Relaxed structures: MgHfZn11

In MgHfZn11, one Zn atom in 22 (site 5 of 7) was replaced by Li, Ag or Cd. All runs used one cell of 26 atoms, in which the atoms and the lattice relaxed.

MgHfZn11 (P-1), relaxed in HISS:
{"group": "P-1", "cell": {"a": 5.28, "b": 6.643, "c": 6.726, "alpha": 81.23, "beta": 67.29, "gamma": 66.65}, "sites": [["Hf", "1b", 0, 0, 0.5], ["Mg", "1a", 0, 0, 0], ["Zn", "1d", 0.5, 0, 0], ["Zn", "1g", 0, 0.5, 0.5], ["Zn", "1h", 0.5, 0.5, 0.5], ["Zn", "2i", 0.0059, 0.3568, 0.153], ["Zn", "2i", 0.293, 0.2133, 0.7087], ["Zn", "2i", 0.3623, 0.6435, 0.1534], ["Zn", "2i", 0.4932, 0.212, 0.2926]]}

Li substituting for Zn (site 5 of 7) in MgHfZn11 (P-1), 1 in 22, relaxed in r2SCAN:
26
Lattice="-2.6295 -6.0253 -0.0031 -2.6442 -0.0032 -6.1602 7.8477 -6.0073 0.0145" pbc="T T T"
Mg -0.029 -6.105 -6.133
Zn 2.587 -6.002 -6.109
Zn 1.239 -9.87 -5.191
Zn -1.449 -8.193 -5.221
Zn 3.802 -8.155 -5.184
Zn -1.364 -3.886 -5.207
Li 1.341 -7.323 -4.374
Zn 1.298 -4.756 -4.359
Zn -1.315 -1.295 -4.37
Zn 3.897 -10.754 -4.336
Zn -0.046 -8.965 -3.146
Hf -1.37 -6.009 -3.068
Hf 3.932 -6.014 -3.071
Zn -2.627 -3.044 -3.075
Zn -0.016 -3.02 -3.059
Zn 2.589 -8.97 -3.047
Zn 3.833 -10.734 -1.767
Zn 1.212 -7.277 -1.841
Zn 6.497 -7.27 -1.803
Zn 1.342 -4.754 -1.819
Zn 3.896 -3.871 -0.96
Zn 4.079 -8.178 -0.91
Zn -1.235 -3.866 -0.933
Zn 1.374 -2.157 -0.94
Mg -2.63 -6.023 -0.015
Zn -0.003 -6.001 0.002

Li substituting for Zn (site 5 of 7) in MgHfZn11 (P-1), 1 in 22, relaxed in PBEsol:
26
Lattice="-2.614 -5.9962 -0.0029 -2.6279 -0.0033 -6.1395 7.8061 -5.9803 0.0114" pbc="T T T"
Mg -0.024 -6.077 -6.111
Zn -2.627 -5.986 -6.135
Zn 2.577 -5.983 -6.083
Zn 1.211 -9.827 -5.174
Zn -1.434 -8.16 -5.202
Zn 3.802 -8.115 -5.165
Zn -1.36 -3.868 -5.188
Li 1.336 -7.306 -4.38
Zn -1.316 -1.287 -4.355
Zn 3.881 -10.707 -4.322
Zn 1.291 -4.76 -4.318
Zn -0.043 -8.921 -3.132
Hf -1.36 -5.981 -3.061
Hf 3.904 -5.988 -3.067
Zn -2.607 -3.041 -3.054
Zn -0.013 -3.002 -3.055
Zn 2.578 -8.922 -3.048
Zn 1.212 -7.215 -1.866
Zn 3.792 -10.69 -1.771
Zn 6.461 -7.235 -1.803
Zn 1.339 -4.711 -1.792
Zn 3.894 -3.851 -0.961
Zn 4.046 -8.144 -0.913
Zn -1.205 -3.843 -0.928
Zn 1.369 -2.139 -0.938
Mg -2.613 -5.979 -0.023

Li substituting for Zn (site 5 of 7) in MgHfZn11 (P-1), 1 in 22, relaxed in HSE06:
26
Lattice="-2.6559 -6.1171 -0.0052 -2.6728 -0.0045 -6.2549 7.931 -6.1008 0.0142" pbc="T T T"
Mg -0.031 -6.184 -6.213
Zn 2.611 -6.113 -6.199
Zn 1.222 -10.028 -5.279
Zn -1.443 -8.318 -5.299
Zn 3.866 -8.278 -5.266
Zn -1.385 -3.947 -5.283
Li 1.348 -7.454 -4.463
Zn 1.314 -4.868 -4.387
Zn -3.982 -4.825 -4.421
Zn -1.336 -1.304 -4.427
Zn -0.046 -9.092 -3.186
Zn 2.613 -9.119 -3.12
Hf -1.381 -6.102 -3.115
Hf 3.97 -6.11 -3.123
Zn -2.657 -3.09 -3.113
Zn -0.016 -3.069 -3.114
Zn 1.258 -7.355 -1.907
Zn 3.871 -10.915 -1.809
Zn 6.572 -7.386 -1.826
Zn 1.367 -4.804 -1.822
Zn -1.251 -3.931 -0.952
Zn 3.965 -3.931 -0.975
Zn 1.384 -2.175 -0.957
Zn 4.069 -8.297 -0.937
Mg 5.273 -12.205 -0.002
Zn -0.001 -6.106 -0.008

Li substituting for Zn (site 5 of 7) in MgHfZn11 (P-1), 1 in 22, relaxed in HISS:
26
Lattice="-2.6436 -6.0905 -0.0047 -2.6567 -0.0055 -6.2253 7.8883 -6.0718 0.011" pbc="T T T"
Mg -0.031 -6.158 -6.184
Zn 2.598 -6.085 -6.18
Zn 1.216 -9.98 -5.258
Zn -1.445 -8.282 -5.275
Zn -1.383 -3.928 -5.26
Zn 3.843 -8.243 -5.245
Li 1.341 -7.409 -4.431
Zn -3.959 -4.801 -4.402
Zn 1.313 -4.823 -4.388
Zn -1.327 -1.298 -4.405
Zn -0.047 -9.054 -3.17
Zn 2.598 -9.083 -3.105
Hf -1.375 -6.075 -3.099
Hf 3.951 -6.081 -3.108
Zn -2.644 -3.072 -3.1
Zn -0.017 -3.057 -3.1
Zn 1.247 -7.342 -1.878
Zn 3.858 -10.862 -1.8
Zn 6.539 -7.355 -1.817
Zn 1.354 -4.797 -1.829
Zn 3.941 -3.914 -0.971
Zn 1.376 -2.171 -0.953
Zn 4.053 -8.262 -0.936
Zn -1.243 -3.913 -0.948
Mg 5.243 -12.151 -0.001
Zn -0.003 -6.077 -0.007

Ag substituting for Zn (site 5 of 7) in MgHfZn11 (P-1), 1 in 22, relaxed in r2SCAN:
26
Lattice="-2.6497 -6.0507 0.0003 -2.6676 0.0015 -6.1801 7.8953 -6.0268 0.0287" pbc="T T T"
Mg 5.22 -6.049 -6.128
Zn 1.269 -9.921 -5.191
Zn -1.319 -8.155 -5.178
Zn 3.799 -8.194 -5.211
Zn -1.589 -3.859 -5.249
Zn 1.422 -4.668 -4.436
Zn -1.302 -1.311 -4.392
Zn 3.918 -10.816 -4.321
Ag 1.243 -7.285 -4.346
Zn -0.047 -3.07 -3.154
Zn 5.211 -9.008 -3.058
Hf -1.402 -6.028 -3.07
Hf 3.962 -6.024 -3.053
Zn 2.624 -9.067 -3.044
Zn 2.651 -3.094 -2.972
Zn 1.186 -4.835 -1.883
Zn 3.964 -10.777 -1.759
Zn -1.316 -1.294 -1.826
Zn 1.27 -7.379 -1.71
Zn -1.28 -3.9 -0.961
Zn 1.295 -2.176 -0.97
Zn 3.961 -8.167 -0.916
Zn 4.136 -3.847 -0.888
Zn -0.027 -6.077 0.007
Zn 5.263 -6.043 -0.044
Mg 2.614 -5.919 0

Ag substituting for Zn (site 5 of 7) in MgHfZn11 (P-1), 1 in 22, relaxed in PBEsol:
26
Lattice="-2.6349 -6.0224 0.0004 -2.6505 0.0007 -6.1575 7.8493 -5.9979 0.0258" pbc="T T T"
Mg 5.189 -6.029 -6.098
Zn 1.255 -9.879 -5.174
Zn 3.759 -8.158 -5.193
Zn -1.331 -8.118 -5.162
Zn -1.532 -3.841 -5.217
Zn 1.394 -4.65 -4.427
Zn -1.272 -1.295 -4.368
Ag 1.24 -7.252 -4.333
Zn -3.941 -4.764 -4.333
Zn 5.18 -8.954 -3.058
Hf -1.385 -6 -3.057
Zn -0.041 -3.05 -3.12
Zn 2.604 -9.033 -3.031
Hf 3.933 -5.998 -3.045
Zn 2.63 -3.079 -2.982
Zn 1.192 -4.818 -1.883
Zn 3.946 -10.729 -1.757
Zn -1.307 -1.283 -1.817
Zn 1.252 -7.345 -1.712
Zn -1.283 -3.879 -0.957
Zn 1.32 -2.165 -0.959
Zn 3.945 -8.135 -0.916
Zn 4.075 -3.833 -0.895
Zn 5.227 -6.007 -0.051
Zn -0.029 -6.028 0
Mg 2.596 -5.912 -0.006

Ag substituting for Zn (site 5 of 7) in MgHfZn11 (P-1), 1 in 22, relaxed in HSE06:
26
Lattice="-2.6736 -6.1463 -0.0001 -2.6896 0.0003 -6.2718 7.9637 -6.1208 0.0266" pbc="T T T"
Mg 5.269 -6.14 -6.222
Zn 1.263 -10.087 -5.277
Zn -1.378 -8.305 -5.273
Zn 3.839 -8.312 -5.281
Zn -1.47 -3.942 -5.303
Zn 1.354 -4.776 -4.48
Ag 1.282 -7.42 -4.434
Zn -3.996 -4.855 -4.424
Zn -1.316 -1.31 -4.442
Zn 2.634 -9.224 -3.083
Zn 5.269 -9.162 -3.12
Hf -1.394 -6.123 -3.113
Hf 3.987 -6.12 -3.105
Zn -0.033 -3.087 -3.147
Zn 2.648 -3.11 -3.084
Zn 1.256 -4.879 -1.871
Zn 3.995 -10.952 -1.795
Zn 1.263 -7.473 -1.781
Zn -1.344 -1.299 -1.844
Zn -1.305 -3.96 -0.967
Zn 1.352 -2.197 -0.963
Zn 4.029 -8.308 -0.942
Zn 4.044 -3.93 -0.934
Zn -0.022 -6.148 0.003
Mg 2.64 -6.101 -0.001
Zn 5.304 -6.104 -0.034

Ag substituting for Zn (site 5 of 7) in MgHfZn11 (P-1), 1 in 22, relaxed in HISS:
26
Lattice="-2.6595 -6.1201 0.0011 -2.6735 0.0007 -6.2438 7.9208 -6.0944 0.0247" pbc="T T T"
Mg 5.243 -6.113 -6.2
Zn 1.257 -10.041 -5.254
Zn -1.375 -8.272 -5.252
Zn 3.822 -8.28 -5.26
Zn -1.468 -3.923 -5.28
Zn 1.348 -4.747 -4.464
Ag 1.276 -7.386 -4.413
Zn -3.976 -4.832 -4.406
Zn -1.313 -1.307 -4.424
Zn 2.622 -9.182 -3.069
Zn 5.244 -9.128 -3.105
Hf -1.388 -6.098 -3.1
Hf 3.967 -6.091 -3.093
Zn -0.031 -3.069 -3.133
Zn 2.634 -3.097 -3.07
Zn 1.248 -4.858 -1.864
Zn 3.969 -10.904 -1.786
Zn 1.254 -7.445 -1.767
Zn -1.341 -1.297 -1.834
Zn -1.292 -3.941 -0.963
Zn 1.347 -2.191 -0.956
Zn 4.016 -8.275 -0.938
Zn 4.028 -3.911 -0.93
Zn -0.021 -6.122 0.006
Mg 2.626 -6.073 -0.003
Zn 5.277 -6.076 -0.033

Cd substituting for Zn (site 5 of 7) in MgHfZn11 (P-1), 1 in 22, relaxed in r2SCAN:
26
Lattice="-2.6731 -6.0465 -0.003 -2.7055 0.0044 -6.1825 8.0374 -6.0543 0.0186" pbc="T T T"
Zn -1.873 -3.799 -5.328
Zn 1.481 -9.919 -5.178
Zn 3.862 -8.225 -5.25
Zn -1.363 -8.07 -5.149
Zn 1.715 -4.557 -4.487
Zn -1.311 -1.341 -4.433
Zn 3.924 -10.861 -4.332
Cd 1.105 -7.215 -4.227
Zn -0.094 -3.186 -3.3
Zn 5.298 -9.025 -3.074
Hf 4.08 -6.073 -3.082
Hf -1.549 -5.988 -3.1
Zn 2.743 -8.996 -3.04
Zn 2.87 -3.384 -2.649
Zn 1.036 -5.025 -2.089
Zn -1.32 -1.329 -1.865
Zn 4.08 -10.84 -1.807
Zn 1.37 -7.459 -1.555
Zn 1.24 -2.196 -1.079
Zn -1.309 -3.916 -1.001
Zn 4.051 -8.131 -0.905
Zn 4.616 -3.793 -0.75
Mg 2.669 -5.61 -0.07
Zn -0.029 -6.074 -0.01
Zn 5.372 -6.129 -0.038
Mg -0.015 -0.073 -0.003

Cd substituting for Zn (site 5 of 7) in MgHfZn11 (P-1), 1 in 22, relaxed in PBEsol:
26
Lattice="-2.6578 -6.0205 -0.0057 -2.6856 -0.0003 -6.1613 7.9823 -6.0242 0.0122" pbc="T T T"
Zn -2.71 -6.024 -6.161
Zn -1.811 -3.781 -5.29
Zn 1.457 -9.873 -5.16
Zn 3.85 -8.187 -5.234
Zn -1.372 -8.039 -5.141
Zn 1.68 -4.544 -4.492
Zn -1.305 -1.324 -4.403
Zn 3.898 -10.799 -4.331
Cd 1.082 -7.186 -4.224
Zn -0.068 -3.146 -3.256
Zn 5.27 -8.993 -3.061
Hf 4.053 -6.055 -3.084
Hf -1.544 -5.963 -3.092
Zn 2.724 -8.939 -3.04
Zn 2.843 -3.388 -2.661
Zn 1.02 -5.036 -2.116
Zn 4.036 -10.801 -1.82
Zn -1.308 -1.327 -1.847
Zn 1.321 -7.441 -1.557
Zn 1.266 -2.179 -1.063
Zn -1.291 -3.896 -0.994
Zn 4.015 -8.098 -0.909
Zn 4.574 -3.779 -0.761
Mg 2.65 -5.595 -0.104
Zn 5.33 -6.109 -0.043
Mg -0.013 -0.061 -0.003

Cd substituting for Zn (site 5 of 7) in MgHfZn11 (P-1), 1 in 22, relaxed in HSE06:
26
Lattice="-2.6964 -6.1575 -0.0023 -2.7175 0.0002 -6.2755 8.0608 -6.1447 0.0199" pbc="T T T"
Zn -2.736 -6.145 -6.252
Zn 1.372 -10.107 -5.26
Zn 3.952 -8.336 -5.302
Zn -1.392 -8.236 -5.252
Zn -1.651 -3.918 -5.322
Zn 1.503 -4.657 -4.599
Zn -1.35 -1.328 -4.463
Zn 3.961 -11.005 -4.412
Cd 1.141 -7.355 -4.328
Zn -0.017 -3.103 -3.207
Zn 2.729 -9.161 -3.102
Zn 5.342 -9.201 -3.1
Hf 4.076 -6.16 -3.137
Hf -1.526 -6.115 -3.132
Zn 2.791 -3.379 -2.855
Zn 1.065 -5.118 -2.118
Zn -1.347 -1.327 -1.855
Zn 4.053 -11.02 -1.841
Zn 1.269 -7.607 -1.629
Zn -1.294 -3.971 -0.98
Zn 1.299 -2.225 -0.998
Zn 4.053 -8.296 -0.929
Zn 4.464 -3.895 -0.84
Mg 2.676 -5.88 -0.14
Zn 5.391 -6.201 -0.016
Mg 0 -0.021 -0.004

Cd substituting for Zn (site 5 of 7) in MgHfZn11 (P-1), 1 in 22, relaxed in HISS:
26
Lattice="-2.68 -6.1296 0.0017 -2.6988 0.0032 -6.2459 8.0105 -6.1165 0.0206" pbc="T T T"
Zn -2.722 -6.126 -6.227
Mg -2.701 -0.028 -6.243
Zn 3.909 -8.301 -5.275
Zn -1.662 -3.897 -5.304
Zn 1.361 -10.062 -5.238
Zn -1.378 -8.211 -5.227
Zn 1.498 -4.646 -4.56
Zn 3.943 -10.962 -4.382
Zn -1.332 -1.329 -4.448
Cd 1.171 -7.329 -4.317
Zn -0.031 -3.101 -3.198
Zn 2.704 -9.145 -3.076
Zn 5.302 -9.148 -3.091
Hf -1.495 -6.095 -3.113
Hf 4.05 -6.12 -3.11
Zn 2.758 -3.312 -2.87
Zn 1.086 -5.051 -2.064
Zn -1.335 -1.318 -1.85
Zn 4.041 -10.956 -1.813
Zn 1.279 -7.555 -1.631
Zn -1.292 -3.955 -0.976
Zn 1.289 -2.217 -0.993
Zn 4.035 -8.263 -0.925
Zn 4.404 -3.877 -0.842
Mg 2.655 -5.867 -0.104
Zn 5.355 -6.158 -0.032
